Relaxed structures: RuNiZnGa

In RuNiZnGa, every Zn atom was replaced by Mg or Cu. Each began in the structure of RuNiZnGa, and the atoms and the lattice relaxed within its symmetry.

RuNiZnGa (F-43m), relaxed in PBEsol (our DFT code):
{"group": "F-43m", "cell": {"a": 5.847}, "sites": [["Ga", "4d", 0.25, 0.25, 0.75], ["Ni", "4a", 0, 0, 0], ["Ru", "4b", 0, 0, 0.5], ["Zn", "4c", 0.25, 0.25, 0.25]]}

RuNiZnGa (F-43m), relaxed in rVV10 (VASP):
{"group": "F-43m", "cell": {"a": 5.976}, "sites": [["Ga", "4d", 0.25, 0.25, 0.75], ["Ni", "4a", 0, 0, 0], ["Ru", "4b", 0, 0, 0.5], ["Zn", "4c", 0.25, 0.25, 0.25]]}

RuNiZnGa (F-43m), relaxed in vdW-DF2 (VASP):
{"group": "F-43m", "cell": {"a": 6.098}, "sites": [["Ga", "4d", 0.25, 0.25, 0.75], ["Ni", "4a", 0, 0, 0], ["Ru", "4b", 0, 0, 0.5], ["Zn", "4c", 0.25, 0.25, 0.25]]}

RuNiZnGa (F-43m), relaxed in LAK (VASP):
{"group": "F-43m", "cell": {"a": 5.96}, "sites": [["Ga", "4d", 0.25, 0.25, 0.75], ["Ni", "4a", 0, 0, 0], ["Ru", "4b", 0, 0, 0.5], ["Zn", "4c", 0.25, 0.25, 0.25]]}

RuNiZnGa (F-43m), relaxed in HSE06 (our DFT code):
{"group": "F-43m", "cell": {"a": 5.872}, "sites": [["Ga", "4d", 0.25, 0.25, 0.75], ["Ni", "4a", 0, 0, 0], ["Ru", "4b", 0, 0, 0.5], ["Zn", "4c", 0.25, 0.25, 0.25]]}

RuNiZnGa (F-43m), relaxed in HISS (our DFT code):
{"group": "F-43m", "cell": {"a": 5.842}, "sites": [["Ga", "4d", 0.25, 0.25, 0.75], ["Ni", "4a", 0, 0, 0], ["Ru", "4b", 0, 0, 0.5], ["Zn", "4c", 0.25, 0.25, 0.25]]}

RuNiZnGa (F-43m), relaxed in optB88-vdW (SIESTA):
{"group": "F-43m", "cell": {"a": 5.944}, "sites": [["Ga", "4d", 0.25, 0.25, 0.75], ["Ni", "4a", 0, 0, 0], ["Ru", "4b", 0, 0, 0.5], ["Zn", "4c", 0.25, 0.25, 0.25]]}

RuNiMgGa (F-43m), relaxed in rVV10 (VASP):
{"group": "F-43m", "cell": {"a": 6.057}, "sites": [["Ga", "4d", 0.25, 0.25, 0.75], ["Mg", "4c", 0.25, 0.25, 0.25], ["Ni", "4a", 0, 0, 0], ["Ru", "4b", 0, 0, 0.5]]}

RuNiMgGa (F-43m), relaxed in LAK (VASP):
{"group": "F-43m", "cell": {"a": 6.034}, "sites": [["Ga", "4d", 0.25, 0.25, 0.75], ["Mg", "4c", 0.25, 0.25, 0.25], ["Ni", "4a", 0, 0, 0], ["Ru", "4b", 0, 0, 0.5]]}

RuNiMgGa (F-43m), relaxed in HSE06 (our DFT code):
{"group": "F-43m", "cell": {"a": 5.957}, "sites": [["Ga", "4d", 0.25, 0.25, 0.75], ["Mg", "4c", 0.25, 0.25, 0.25], ["Ni", "4a", 0, 0, 0], ["Ru", "4b", 0, 0, 0.5]]}

RuNiMgGa (F-43m), relaxed in HISS (our DFT code):
{"group": "F-43m", "cell": {"a": 5.928}, "sites": [["Ga", "4d", 0.25, 0.25, 0.75], ["Mg", "4c", 0.25, 0.25, 0.25], ["Ni", "4a", 0, 0, 0], ["Ru", "4b", 0, 0, 0.5]]}

RuNiCuGa (F-43m), relaxed in PBEsol (our DFT code):
{"group": "F-43m", "cell": {"a": 5.8}, "sites": [["Cu", "4c", 0.25, 0.25, 0.25], ["Ga", "4d", 0.25, 0.25, 0.75], ["Ni", "4a", 0, 0, 0], ["Ru", "4b", 0, 0, 0.5]]}

RuNiCuGa (F-43m), relaxed in rVV10 (VASP):
{"group": "F-43m", "cell": {"a": 5.926}, "sites": [["Cu", "4c", 0.25, 0.25, 0.25], ["Ga", "4d", 0.25, 0.25, 0.75], ["Ni", "4a", 0, 0, 0], ["Ru", "4b", 0, 0, 0.5]]}

RuNiCuGa (F-43m), relaxed in vdW-DF2 (VASP):
{"group": "F-43m", "cell": {"a": 6.046}, "sites": [["Cu", "4c", 0.25, 0.25, 0.25], ["Ga", "4d", 0.25, 0.25, 0.75], ["Ni", "4a", 0, 0, 0], ["Ru", "4b", 0, 0, 0.5]]}

RuNiCuGa (F-43m), relaxed in LAK (VASP):
{"group": "F-43m", "cell": {"a": 5.913}, "sites": [["Cu", "4c", 0.25, 0.25, 0.25], ["Ga", "4d", 0.25, 0.25, 0.75], ["Ni", "4a", 0, 0, 0], ["Ru", "4b", 0, 0, 0.5]]}

RuNiCuGa (F-43m), relaxed in HSE06 (our DFT code):
{"group": "F-43m", "cell": {"a": 5.824}, "sites": [["Cu", "4c", 0.25, 0.25, 0.25], ["Ga", "4d", 0.25, 0.25, 0.75], ["Ni", "4a", 0, 0, 0], ["Ru", "4b", 0, 0, 0.5]]}

RuNiCuGa (F-43m), relaxed in HISS (our DFT code):
{"group": "F-43m", "cell": {"a": 5.798}, "sites": [["Cu", "4c", 0.25, 0.25, 0.25], ["Ga", "4d", 0.25, 0.25, 0.75], ["Ni", "4a", 0, 0, 0], ["Ru", "4b", 0, 0, 0.5]]}

RuNiCuGa (F-43m), relaxed in optB88-vdW (SIESTA):
{"group": "F-43m", "cell": {"a": 5.897}, "sites": [["Cu", "4c", 0.25, 0.25, 0.25], ["Ga", "4d", 0.25, 0.25, 0.75], ["Ni", "4a", 0, 0, 0], ["Ru", "4b", 0, 0, 0.5]]}

RuNiMgGa (F-43m), held on the lattice of RuNiZnGa, spin-polarized, relaxed in r2SCAN (our DFT code):
{"group": "F-43m", "cell": {"a": 5.864}, "sites": [["Ga", "4d", 0.25, 0.25, 0.75], ["Mg", "4c", 0.25, 0.25, 0.25], ["Ni", "4a", 0, 0, 0], ["Ru", "4b", 0, 0, 0.5]]}

RuNiMgGa (F-43m), held on the lattice of RuNiZnGa, spin-polarized, relaxed in PBEsol (our DFT code):
{"group": "F-43m", "cell": {"a": 5.847}, "sites": [["Ga", "4d", 0.25, 0.25, 0.75], ["Mg", "4c", 0.25, 0.25, 0.25], ["Ni", "4a", 0, 0, 0], ["Ru", "4b", 0, 0, 0.5]]}

RuNiMgGa (F-43m), held on the lattice of RuNiZnGa, spin-polarized, relaxed in rVV10 (VASP):
{"group": "F-43m", "cell": {"a": 5.976}, "sites": [["Ga", "4d", 0.25, 0.25, 0.75], ["Mg", "4c", 0.25, 0.25, 0.25], ["Ni", "4a", 0, 0, 0], ["Ru", "4b", 0, 0, 0.5]]}

RuNiMgGa (F-43m), held on the lattice of RuNiZnGa, spin-polarized, relaxed in LAK (VASP):
{"group": "F-43m", "cell": {"a": 5.96}, "sites": [["Ga", "4d", 0.25, 0.25, 0.75], ["Mg", "4c", 0.25, 0.25, 0.25], ["Ni", "4a", 0, 0, 0], ["Ru", "4b", 0, 0, 0.5]]}

RuNiMgGa (F-43m), held on the lattice of RuNiZnGa, spin-polarized, relaxed in HSE06 (our DFT code):
{"group": "F-43m", "cell": {"a": 5.872}, "sites": [["Ga", "4d", 0.25, 0.25, 0.75], ["Mg", "4c", 0.25, 0.25, 0.25], ["Ni", "4a", 0, 0, 0], ["Ru", "4b", 0, 0, 0.5]]}

RuNiMgGa (F-43m), held on the lattice of RuNiZnGa, spin-polarized, relaxed in HISS (our DFT code):
{"group": "F-43m", "cell": {"a": 5.842}, "sites": [["Ga", "4d", 0.25, 0.25, 0.75], ["Mg", "4c", 0.25, 0.25, 0.25], ["Ni", "4a", 0, 0, 0], ["Ru", "4b", 0, 0, 0.5]]}
